Trigonal Mg2LaAu4Zn from first principles

The starting structure is a calculated one from the Alexandria database (agm004802179).

The geometry is from r2SCAN (our DFT code, 500 eV cutoff) under symmetry constraints. Values from PBEsol (our DFT code) and the machine-learned potential PET-OMAD-S follow a separate relaxation.

Computing times, on virtual CPUs of a shared AMD EPYC server
Method | k-points | One run
r2SCAN (our DFT code) | 10×10×10 | 2.4 min on 1 CPU
r2SCAN (VASP) | 10×10×10 | not given
PBEsol (our DFT code) | 10×10×10 | 81 s on 1 CPU
r2SCAN+D3(BJ)-ATM (our DFT code) | 10×10×10 | 90 s on 1 CPU
HSE06 (our DFT code) | 10×10×10 | 99 s on 16 CPUs
HSEsol (our DFT code) | 10×10×10 | 83 s on 16 CPUs
PET-OMAD-S | n/a | under 1 s on 1 CPU
One run is the wall time to compute the 8-atom cell from scratch, at fixed geometry with those k-points, plus any analysis of its bands, orbitals and charges, which differs between methods.

The density of states is a broadened average over interpolated bands, and can be 20% or more from the value at the Fermi level itself.

The crystal is trigonal (R-3m). Its primitive cell in extended XYZ format, in Å:
8
Lattice="-2.2646 3.9224 0 2.2646 3.9224 0 -2.2646 -1.3075 -9.0618" pbc="T T T"
Mg 0 2.615 -2.671
Mg -2.265 3.922 -6.39
Zn -2.265 1.307 -4.531
La 0 0 0
Au 0 2.615 -5.482
Au -2.265 3.922 -3.58
Au -2.265 1.307 -7.243
Au 0 5.23 -1.819

Property | Method and value
Formation energy (eV/atom) | r2SCAN gives −0.610, PBEsol gives −0.562, PET-OMAD-S gives −0.548
Volume per atom (Å³) | r2SCAN gives 20.12, PBEsol gives 19.61, PET-OMAD-S gives 19.67
Bulk modulus (GPa) | PBEsol gives 89, PET-OMAD-S gives 81
Density of states at E_F (states/eV per atom) | r2SCAN gives 0.46, PBEsol gives 0.48
Shear modulus (GPa) | PBEsol gives 23, PET-OMAD-S gives 19
Debye temperature from elasticity (K) | PBEsol gives 181, PET-OMAD-S gives 165
Highest phonon at Γ (cm⁻¹) | PBEsol gives 265, PET-OMAD-S gives 257

It has no band gap in r2SCAN. It has none in HSE06 or HSEsol either.

At 0 K, PBEsol finds no imaginary vibration at the zone centre.